Crystal record: YAgPb2S4 (P2/m)

YAgPb2S4 was built from YAgSn2S4 (P2/m) by replacing Sn by Pb.

The geometry is from r2SCAN (VASP, 450 eV cutoff) under symmetry constraints. Single-point runs followed with the hybrid HSE06 (VASP). Values from PBEsol (VASP) follow a separate relaxation.

Computing times, on virtual CPUs of a shared Intel Xeon server
Method | k-points | One run
r2SCAN (VASP) | 4×6×4 | 4.7 min on 1 CPU
PBEsol (VASP) | 4×6×4 | 2.3 min on 1 CPU
TPSS (VASP) | 4×6×4 | 3.8 min on 2 CPUs
HSE06 (VASP) | 2×4×2 | 3.5 min on 8 CPUs
One run is the wall time to compute the 8-atom cell from scratch, at fixed geometry with those k-points, plus any analysis of its bands, orbitals and charges, which differs between methods.

Spin-orbit coupling is left out of the properties listed below, though the crystal holds Pb. The formation energy's elemental references include the S8 molecule.

data_YAgPb2S4
_symmetry_space_group_name_H-M 'P2/m'
_symmetry_Int_Tables_number 10
_cell_length_a 6.964
_cell_length_b 4.065
_cell_length_c 7.165
_cell_angle_alpha 90
_cell_angle_beta 109.18
_cell_angle_gamma 90
loop_
_atom_site_label
_atom_site_fract_x
_atom_site_fract_y
_atom_site_fract_z
S1 0.7354 0 0.228
S2 0.2485 0.5 0.2279
Y1 0.5 0.5 0
Ag1 0 0 0
Pb1 0 0.5 0.5
Pb2 0.5 0 0.5

Y has 6 S at 2.76 to 2.78 Å; Ag has 6 S at 2.82 to 2.84 Å; Pb has 6 S at 2.93 to 3.00 Å.

At 0 K, PBEsol finds a vibration that is very soft or unstable.

Property | r2SCAN | HSE06 | PBEsol
Band gap (eV) | 1.29 | 1.71 | 0.83
Formation energy (eV/atom) | −1.068 | n/a | −0.898
Volume per atom (Å³) | 23.94 | n/a | 22.99
Bulk modulus (GPa) | 66 | n/a | 70
Shear modulus (GPa) | 27 | n/a | 27
Debye temperature from elasticity (K) | 239 | n/a | 236

In r2SCAN the gap is indirect; the valence edge is mainly S p and Ag d; the conduction edge is mainly Y d and Pb p.